Relaxed structures: Hf4Se7Te

One point defect at a time was put into Hf4Se7Te: Se vacancy (site 7 of 7); Hf vacancy (site 4 of 4). The perfect cell has 36 atoms. Its lattice was held, and the atoms relaxed.

Hf4Se7Te (P3m1), relaxed in rev-vdW-DF2 (VASP):
{"group": "P3m1", "cell": {"a": 3.754, "c": 25.009}, "sites": [["Hf", "1c", "2/3", "1/3", 0.2554], ["Hf", "1c", "2/3", "1/3", 0.5012], ["Hf", "1c", "2/3", "1/3", 0.7473], ["Hf", "1c", "2/3", "1/3", 0.9912], ["Se", "1a", 0, 0, 0.3182], ["Se", "1a", 0, 0, 0.5642], ["Se", "1a", 0, 0, 0.8103], ["Se", "1b", "1/3", "2/3", 0.1923], ["Se", "1b", "1/3", "2/3", 0.4383], ["Se", "1b", "1/3", "2/3", 0.6844], ["Se", "1b", "1/3", "2/3", 0.9302], ["Te", "1a", 0, 0, 0.067]]}

A neutral Se vacancy (site 7 of 7) in Hf4Se7Te (P3m1), 36-atom cell, relaxed in r2SCAN+D3(BJ) (VASP):
{"group": "P31m", "cell": {"a": 6.524, "c": 25.132}, "sites": [["Hf", "3c", 0, 0.613, 0.2594], ["Hf", "3c", 0, 0.6663, 0.5012], ["Hf", "3c", 0, 0.6665, 0.9908], ["Hf", "3c", 0, 0.6667, 0.7472], ["Se", "1a", 0, 0, 0.4398], ["Se", "1a", 0, 0, 0.6858], ["Se", "1a", 0, 0, 0.9313], ["Se", "2b", "1/3", "2/3", 0.192], ["Se", "2b", "1/3", "2/3", 0.4392], ["Se", "2b", "1/3", "2/3", 0.6858], ["Se", "2b", "1/3", "2/3", 0.9313], ["Se", "3c", 0, 0.2995, 0.3161], ["Se", "3c", 0, 0.3333, 0.5625], ["Se", "3c", 0, 0.3333, 0.8087], ["Te", "3c", 0, 0.3326, 0.0653]]}

A neutral Se vacancy (site 7 of 7) in Hf4Se7Te (P3m1), 36-atom cell, relaxed in rev-vdW-DF2 (VASP):
{"group": "P31m", "cell": {"a": 6.501, "c": 25.009}, "sites": [["Hf", "3c", 0, 0.6153, 0.2593], ["Hf", "3c", 0, 0.6661, 0.5015], ["Hf", "3c", 0, 0.6664, 0.9904], ["Hf", "3c", 0, 0.6667, 0.7469], ["Se", "1a", 0, 0, 0.4386], ["Se", "1a", 0, 0, 0.684], ["Se", "1a", 0, 0, 0.9295], ["Se", "2b", "1/3", "2/3", 0.1906], ["Se", "2b", "1/3", "2/3", 0.438], ["Se", "2b", "1/3", "2/3", 0.684], ["Se", "2b", "1/3", "2/3", 0.9295], ["Se", "3c", 0, 0.3021, 0.3182], ["Se", "3c", 0, 0.3332, 0.5642], ["Se", "3c", 0, 0.3333, 0.8099], ["Te", "3c", 0, 0.3323, 0.0664]]}

A neutral Hf vacancy (site 4 of 4) in Hf4Se7Te (P3m1), 36-atom cell, relaxed in r2SCAN+D3(BJ) (VASP):
{"group": "P31m", "cell": {"a": 6.524, "c": 25.132}, "sites": [["Hf", "1a", 0, 0, 0.4955], ["Hf", "1a", 0, 0, 0.7483], ["Hf", "1a", 0, 0, 0.9985], ["Hf", "2b", "1/3", "2/3", 0.2523], ["Hf", "2b", "1/3", "2/3", 0.4958], ["Hf", "2b", "1/3", "2/3", 0.7483], ["Hf", "2b", "1/3", "2/3", 0.9984], ["Se", "3c", 0, 0.3277, 0.194], ["Se", "3c", 0, 0.333, 0.9387], ["Se", "3c", 0, 0.3333, 0.6869], ["Se", "3c", 0, 0.3337, 0.4342], ["Se", "3c", 0, 0.6667, 0.8102], ["Se", "3c", 0, 0.667, 0.5575], ["Se", "3c", 0, 0.6729, 0.3094], ["Te", "3c", 0, 0.666, 0.0733]]}

A neutral Hf vacancy (site 4 of 4) in Hf4Se7Te (P3m1), 36-atom cell, relaxed in rev-vdW-DF2 (VASP):
{"group": "P31m", "cell": {"a": 6.501, "c": 25.009}, "sites": [["Hf", "1a", 0, 0, 0.4955], ["Hf", "1a", 0, 0, 0.7486], ["Hf", "1a", 0, 0, 0.9989], ["Hf", "2b", "1/3", "2/3", 0.2519], ["Hf", "2b", "1/3", "2/3", 0.4957], ["Hf", "2b", "1/3", "2/3", 0.7486], ["Hf", "2b", "1/3", "2/3", 0.9988], ["Se", "3c", 0, 0.3283, 0.1914], ["Se", "3c", 0, 0.3329, 0.9375], ["Se", "3c", 0, 0.3333, 0.6857], ["Se", "3c", 0, 0.3338, 0.4327], ["Se", "3c", 0, 0.6667, 0.8119], ["Se", "3c", 0, 0.667, 0.559], ["Se", "3c", 0, 0.674, 0.3102], ["Te", "3c", 0, 0.6656, 0.0754]]}
